Relaxed structures: TiMoSiC3

In TiMoSiC3, every Si atom was replaced by Ge or Hf. Each began in the structure of TiMoSiC3, and the atoms and the lattice relaxed within its symmetry.

TiMoSiC3 (P3m1), relaxed in optB88-vdW (VASP):
{"group": "P3m1", "cell": {"a": 3.276, "c": 15.802}, "sites": [["C", "1a", 0, 0, 0.2088], ["C", "1a", 0, 0, 0.5478], ["C", "1b", "1/3", "2/3", 0.3664], ["C", "1b", "1/3", "2/3", 0.8794], ["C", "1c", "2/3", "1/3", 0.0316], ["C", "1c", "2/3", "1/3", 0.7049], ["Mo", "1a", 0, 0, 0.3376], ["Mo", "1b", "1/3", "2/3", 0.4937], ["Si", "1a", 0, 0, 0.672], ["Si", "1b", "1/3", "2/3", 0.9989], ["Ti", "1c", "2/3", "1/3", 0.1659], ["Ti", "1c", "2/3", "1/3", 0.8392]]}

TiMoSiC3 (P3m1), relaxed in MS-B86bl (VASP):
{"group": "P3m1", "cell": {"a": 3.297, "c": 15.57}, "sites": [["C", "1a", 0, 0, 0.2116], ["C", "1a", 0, 0, 0.5437], ["C", "1b", "1/3", "2/3", 0.3621], ["C", "1b", "1/3", "2/3", 0.8788], ["C", "1c", "2/3", "1/3", 0.0326], ["C", "1c", "2/3", "1/3", 0.7029], ["Mo", "1a", 0, 0, 0.3441], ["Mo", "1b", "1/3", "2/3", 0.4921], ["Si", "1a", 0, 0, 0.6699], ["Si", "1b", "1/3", "2/3", 0.9996], ["Ti", "1c", "2/3", "1/3", 0.1694], ["Ti", "1c", "2/3", "1/3", 0.8394]]}

TiMoGeC3 (P3m1), relaxed in MS-B86bl (VASP):
{"group": "P3m1", "cell": {"a": 3.361, "c": 15.659}, "sites": [["C", "1a", 0, 0, 0.2146], ["C", "1a", 0, 0, 0.5321], ["C", "1b", "1/3", "2/3", 0.3566], ["C", "1b", "1/3", "2/3", 0.8765], ["C", "1c", "2/3", "1/3", 0.0417], ["C", "1c", "2/3", "1/3", 0.7036], ["Ge", "1a", 0, 0, 0.6663], ["Ge", "1b", "1/3", "2/3", 0.0043], ["Mo", "1a", 0, 0, 0.348], ["Mo", "1b", "1/3", "2/3", 0.4871], ["Ti", "1c", "2/3", "1/3", 0.1767], ["Ti", "1c", "2/3", "1/3", 0.8387]]}

TiMoGeC3 (P3m1), relaxed in HSE06 (our DFT code):
{"group": "P3m1", "cell": {"a": 3.34, "c": 15.505}, "sites": [["C", "1a", 0, 0, 0.2149], ["C", "1a", 0, 0, 0.5316], ["C", "1b", "1/3", "2/3", 0.3561], ["C", "1b", "1/3", "2/3", 0.8754], ["C", "1c", "2/3", "1/3", 0.0414], ["C", "1c", "2/3", "1/3", 0.704], ["Ge", "1a", 0, 0, 0.6667], ["Ge", "1b", "1/3", "2/3", 0.0037], ["Mo", "1a", 0, 0, 0.3502], ["Mo", "1b", "1/3", "2/3", 0.4873], ["Ti", "1c", "2/3", "1/3", 0.1761], ["Ti", "1c", "2/3", "1/3", 0.8388]]}

TiMoHfC3 (P3m1), relaxed in PBEsol (our DFT code) (doubtful: two programs disagree under PBEsol):
{"group": "P3m1", "cell": {"a": 3.476, "c": 15.339}, "sites": [["C", "1a", 0, 0, 0.2171], ["C", "1a", 0, 0, 0.5085], ["C", "1b", "1/3", "2/3", 0.3531], ["C", "1b", "1/3", "2/3", 0.8731], ["C", "1c", "2/3", "1/3", 0.0547], ["C", "1c", "2/3", "1/3", 0.7063], ["Hf", "1a", 0, 0, 0.6566], ["Hf", "1b", "1/3", "2/3", 0.0129], ["Mo", "1a", 0, 0, 0.3536], ["Mo", "1b", "1/3", "2/3", 0.487], ["Ti", "1c", "2/3", "1/3", 0.1857], ["Ti", "1c", "2/3", "1/3", 0.8378]]}

TiMoHfC3 (P3m1), relaxed in optB88-vdW (VASP):
{"group": "P3m1", "cell": {"a": 3.498, "c": 15.597}, "sites": [["C", "1a", 0, 0, 0.2181], ["C", "1a", 0, 0, 0.5103], ["C", "1b", "1/3", "2/3", 0.3543], ["C", "1b", "1/3", "2/3", 0.8729], ["C", "1c", "2/3", "1/3", 0.0546], ["C", "1c", "2/3", "1/3", 0.7062], ["Hf", "1a", 0, 0, 0.6568], ["Hf", "1b", "1/3", "2/3", 0.0117], ["Mo", "1a", 0, 0, 0.3533], ["Mo", "1b", "1/3", "2/3", 0.487], ["Ti", "1c", "2/3", "1/3", 0.1845], ["Ti", "1c", "2/3", "1/3", 0.8365]]}

TiMoHfC3 (P3m1), relaxed in MS-B86bl (VASP):
{"group": "P3m1", "cell": {"a": 3.496, "c": 15.574}, "sites": [["C", "1a", 0, 0, 0.2185], ["C", "1a", 0, 0, 0.5095], ["C", "1b", "1/3", "2/3", 0.3537], ["C", "1b", "1/3", "2/3", 0.8735], ["C", "1c", "2/3", "1/3", 0.0542], ["C", "1c", "2/3", "1/3", 0.7055], ["Hf", "1a", 0, 0, 0.6563], ["Hf", "1b", "1/3", "2/3", 0.012], ["Mo", "1a", 0, 0, 0.3548], ["Mo", "1b", "1/3", "2/3", 0.4866], ["Ti", "1c", "2/3", "1/3", 0.1849], ["Ti", "1c", "2/3", "1/3", 0.8368]]}

TiMoHfC3 (P3m1), relaxed in HSE06 (our DFT code):
{"group": "P3m1", "cell": {"a": 3.471, "c": 15.6}, "sites": [["C", "1a", 0, 0, 0.2197], ["C", "1a", 0, 0, 0.5097], ["C", "1b", "1/3", "2/3", 0.3545], ["C", "1b", "1/3", "2/3", 0.8728], ["C", "1c", "2/3", "1/3", 0.0558], ["C", "1c", "2/3", "1/3", 0.7066], ["Hf", "1a", 0, 0, 0.6566], ["Hf", "1b", "1/3", "2/3", 0.0112], ["Mo", "1a", 0, 0, 0.3543], ["Mo", "1b", "1/3", "2/3", 0.4849], ["Ti", "1c", "2/3", "1/3", 0.1844], ["Ti", "1c", "2/3", "1/3", 0.8357]]}

TiMoGeC3 (P3m1), held on the lattice of TiMoSiC3, relaxed in r2SCAN (our DFT code):
{"group": "P3m1", "cell": {"a": 3.277, "c": 15.609}, "sites": [["C", "1a", 0, 0, 0.2125], ["C", "1a", 0, 0, 0.5378], ["C", "1b", "1/3", "2/3", 0.3605], ["C", "1b", "1/3", "2/3", 0.8764], ["C", "1c", "2/3", "1/3", 0.0394], ["C", "1c", "2/3", "1/3", 0.7053], ["Ge", "1a", 0, 0, 0.6687], ["Ge", "1b", "1/3", "2/3", 0.0024], ["Mo", "1a", 0, 0, 0.3434], ["Mo", "1b", "1/3", "2/3", 0.4893], ["Ti", "1c", "2/3", "1/3", 0.1724], ["Ti", "1c", "2/3", "1/3", 0.8382]]}

TiMoGeC3 (P3m1), held on the lattice of TiMoSiC3, relaxed in PBEsol (our DFT code):
{"group": "P3m1", "cell": {"a": 3.268, "c": 15.476}, "sites": [["C", "1a", 0, 0, 0.2124], ["C", "1a", 0, 0, 0.5368], ["C", "1b", "1/3", "2/3", 0.3591], ["C", "1b", "1/3", "2/3", 0.8762], ["C", "1c", "2/3", "1/3", 0.0398], ["C", "1c", "2/3", "1/3", 0.7054], ["Ge", "1a", 0, 0, 0.6692], ["Ge", "1b", "1/3", "2/3", 0.0033], ["Mo", "1a", 0, 0, 0.3435], ["Mo", "1b", "1/3", "2/3", 0.4885], ["Ti", "1c", "2/3", "1/3", 0.1732], ["Ti", "1c", "2/3", "1/3", 0.8388]]}

TiMoGeC3 (P3m1), held on the lattice of TiMoSiC3, relaxed in MS-B86bl (VASP):
{"group": "P3m1", "cell": {"a": 3.298, "c": 15.568}, "sites": [["C", "1a", 0, 0, 0.2136], ["C", "1a", 0, 0, 0.5351], ["C", "1b", "1/3", "2/3", 0.357], ["C", "1b", "1/3", "2/3", 0.8772], ["C", "1c", "2/3", "1/3", 0.0408], ["C", "1c", "2/3", "1/3", 0.704], ["Ge", "1a", 0, 0, 0.6673], ["Ge", "1b", "1/3", "2/3", 0.0044], ["Mo", "1a", 0, 0, 0.3461], ["Mo", "1b", "1/3", "2/3", 0.4875], ["Ti", "1c", "2/3", "1/3", 0.1748], ["Ti", "1c", "2/3", "1/3", 0.8384]]}

TiMoGeC3 (P3m1), held on the lattice of TiMoSiC3, relaxed in HSE06 (our DFT code):
{"group": "P3m1", "cell": {"a": 3.286, "c": 15.325}, "sites": [["C", "1a", 0, 0, 0.2139], ["C", "1a", 0, 0, 0.5338], ["C", "1b", "1/3", "2/3", 0.3554], ["C", "1b", "1/3", "2/3", 0.8756], ["C", "1c", "2/3", "1/3", 0.0406], ["C", "1c", "2/3", "1/3", 0.7044], ["Ge", "1a", 0, 0, 0.6678], ["Ge", "1b", "1/3", "2/3", 0.0037], ["Mo", "1a", 0, 0, 0.3491], ["Mo", "1b", "1/3", "2/3", 0.4879], ["Ti", "1c", "2/3", "1/3", 0.1751], ["Ti", "1c", "2/3", "1/3", 0.8389]]}
